Crystal record: Zr6O2N (P-31m)

Zr6O2N was built from Zr6C2N (P-31m) by replacing C by O.

r2SCAN: meta-GGA DFT (our DFT code), gave the structure
PBEsol: plane-wave DFT (our DFT code), relaxed for itself
SevenNet-0: machine-learned potential, relaxed for itself
OFR2: meta-GGA DFT (VASP), relaxed for itself

Computing times, on virtual CPUs of a shared AMD EPYC server
Method | k-points | One run
r2SCAN (our DFT code) | 7×7×6 | 45 s on 1 CPU
PBEsol (our DFT code) | 7×7×6 | 28 s on 1 CPU
OFR2 (VASP) | 7×7×6 | not given
r2SCAN (our DFT code, second run) | 7×7×6 | 31 s on 1 CPU
SevenNet-0 | n/a | under 1 s on 1 CPU
One run is the wall time to compute the 9-atom cell from scratch, at fixed geometry with those k-points, plus any analysis of its bands, orbitals and charges, which differs between methods.

OFR2 is an orbital-free form of r2SCAN, made for metals, which takes the density's Laplacian in place of the kinetic energy density. The density of states is a broadened average over interpolated bands, and can be 20% or more from the value at the Fermi level itself.

The crystal is trigonal (P-31m). Its primitive cell in extended XYZ format, in Å:
9
Lattice="5.6995 0 0 -2.8497 4.9359 0 0 0 5.1841" pbc="T T T"
O 0 3.291 0
O 2.85 1.645 0
N 0 0 0
Zr 1.876 0 1.305
Zr 3.823 0 3.879
Zr -0.938 1.625 1.305
Zr -1.912 3.311 3.879
Zr 1.912 3.311 1.305
Zr 0.938 1.625 3.879

Property | r2SCAN | PBEsol | SevenNet-0 | OFR2
Formation energy (eV/atom) | −1.738 | −1.678 | −1.547 | −1.701
Volume per atom (Å³) | 16.20 | 15.82 | 15.75 | 15.96
Bulk modulus (GPa) | 171 | 171 | 188 | n/a
Density of states at E_F (states/eV per atom) | 0.38 | 0.55 | n/a | 0.47
Shear modulus (GPa) | 102 | 88 | 57 | n/a
Debye temperature from elasticity (K) | 508 | 471 | 383 | n/a
Highest phonon at Γ (cm⁻¹) | n/a | 488 | 421 | n/a

It has no band gap in r2SCAN, and the states at the Fermi level are mainly Zr d.

At 0 K, PBEsol finds no imaginary vibration at the zone centre.